Crystal record: CuBiAsCl (R3m)

The starting structure is that of CdSe (F-43m), with Se replaced by equal parts of As and Cl and Cd replaced by equal parts of Cu and Bi in one ordered arrangement.

Quantum ESPRESSO relaxed the cell in PBE+D3(BJ), with GBRV 1.5 ultrasoft PBE pseudopotentials, cutoffs of 45 Ry for the orbitals and 360 Ry for the density, and Gaussian smearing of 0.02 eV. That geometry also served for r2SCAN+rVV10 (VASP) and LDA (VASP). A copy was also relaxed with the machine-learned potential MACE-MPA-0+D3(BJ).

Computing times, on virtual CPUs of a shared server
Method | k-points | One run
PBE+D3(BJ) (Quantum ESPRESSO) | 8×8×8 | 3.1 min on 2 CPUs
LDA (VASP) | 8×8×8 | not given
r2SCAN+rVV10 (VASP) | 8×8×8 | not given
MACE-MPA-0+D3(BJ) | n/a | under 1 s on 1 CPU
One run is the wall time to compute the 4-atom cell from scratch, at fixed geometry with those k-points, plus any analysis of its bands, orbitals and charges, which differs between methods.

A machine-learned potential finds that this structure, once disturbed, distorts and gains at least 9 meV per atom. Spin-orbit coupling is left out of the properties listed below, though the crystal holds Bi.

The crystal is trigonal (R3m). Its primitive cell in extended XYZ format, in Å:
4
Lattice="-3.8923 0 0 1.9461 -3.3708 0 1.9461 1.1236 8.124" pbc="T T T"
Cl 1.946 -1.124 7.54
Cu 0 0 0.137
As 0 0 2.48
Bi -1.946 -1.124 4.059

Cu has 1 As at 2.34 and 3 Cl at 2.36 Å; Bi has 3 As at 2.75 Å.

At 0 K, MACE-MPA-0+D3(BJ) finds almost no stiffness against one strain.

Property | Method and value
Band gap (eV) | PBE+D3(BJ) gives 0.64, r2SCAN+rVV10 gives 0.76, LDA gives 0.54
Formation energy (eV/atom) | PBE+D3(BJ) gives −0.171, MACE-MPA-0+D3(BJ) gives −0.191
Volume per atom (Å³) | PBE+D3(BJ) gives 26.65, MACE-MPA-0+D3(BJ) gives 26.77
Harmonic-mean hole mass (m_e) | LDA gives 0.66